Gd3MnFeC6 (P63/m)

The starting structure is that of Tb3Mn2C6 (P63/m), with Tb replaced by Gd, and the Mn on one of its sites replaced by Fe.

VASP relaxed the atoms and the lattice in PBE+U, with PBE PAW potentials (C, Mn_pv, Fe_pv, Gd), a 520 eV cutoff, Gaussian smearing of 0.1 eV, U = 6 eV on Gd f and 4×4×5 k-points along the computed cell's own vectors. The spins are collinear and spin–orbit coupling is left out, so no moment has an orbital part. An atom's moment is the part within a sphere round it, so the atoms' moments needn't add up to the cell's. In a test, such moments on V to Ni lay typically 0.2 to 0.4 μB from measured ordered moments. In a test, a search of spin orders like the one below ended with antiparallel spins for three in four known antiferromagnets, and with parallel ones for seven in eight ferromagnets.

Computing times, on virtual CPUs of a shared Intel Xeon server
Method | k-points | Work | Runs | Total CPU time
PBE+U (VASP) | 4×4×5 | 1 cell of 22 atoms, relaxed | 4 | 16 h
A total includes any relaxation, mostly from another method's geometry, and further runs for band edges, spin states, other properties or references, whose cells and meshes can differ.

The PBE+U formation energy is against the pure elements, each relaxed by the same method, and has no fitted corrections. In a test on known compounds, such values lay typically 0.05 eV per atom from measured enthalpies, and over 0.18 in one case of ten. It doesn't show whether the crystal is stable against other compounds.

The crystal is hexagonal (P63/m). Its 22-atom cell in JSON:
{"lattice_angstrom": [[8.1405, 0.0, 0.0], [-4.0702, 7.0498, 0.0], [0.0, 0.0, 5.0306]], "species": ["C", "C", "C", "C", "C", "C", "C", "C", "C", "C", "C", "C", "Mn", "Mn", "Fe", "Fe", "Gd", "Gd", "Gd", "Gd", "Gd", "Gd"], "fractional": [[0.7705, 0.81, 0.25], [0.9606, 0.7705, 0.75], [0.81, 0.0394, 0.75], [0.19, 0.9606, 0.25], [0.0394, 0.2295, 0.25], [0.2295, 0.19, 0.75], [0.5778, 0.7121, 0.25], [0.8657, 0.5778, 0.75], [0.7121, 0.1343, 0.75], [0.2879, 0.8657, 0.25], [0.4222, 0.2879, 0.75], [0.1343, 0.4222, 0.25], [0.0, 0.0, 0.0], [0.0, 0.0, 0.5], [0.3333, 0.6667, 0.25], [0.6667, 0.3333, 0.75], [0.6845, 0.0649, 0.25], [0.6197, 0.6845, 0.75], [0.0649, 0.3803, 0.75], [0.9351, 0.6197, 0.25], [0.3803, 0.3155, 0.25], [0.3155, 0.9351, 0.75]]}

Spin moments in μB, in the same order of atoms:
PBE+U: 0.03 0.03 0.03 0.03 0.03 0.03 −0.02 −0.02 −0.02 −0.02 −0.02 −0.02 −1.65 −1.65 −0.81 −0.81 6.90 6.90 6.90 6.90 6.90 6.90

Net spin moment of the 22-atom cell: PBE+U gives 38.53 μB
Formation energy: PBE+U gives −0.216 eV/atom
Volume: PBE+U gives 13.12 Å³ per atom

In PBE+U the state given has antiparallel spins that don't cancel, and no gap or one of under 0.1 eV. Its spins started with sizes of 4 μB on Mn, 3 μB on Fe and 7 μB on Gd. The crystal was first relaxed from a start with the spin of Gd opposed to those of the 3d metals, and two other patterns of signs were then tried at that geometry. The first state is the one given. The nearest other had parallel spins, with a net moment of 45.49 μB for this cell, and lay 15 meV per atom of Fe, Gd or Mn above it. An order that wasn't tried may lie lower. The relaxation kept the symmetry of the atoms and their starting spins. Any distortions of under 0.02 Å were then averaged out.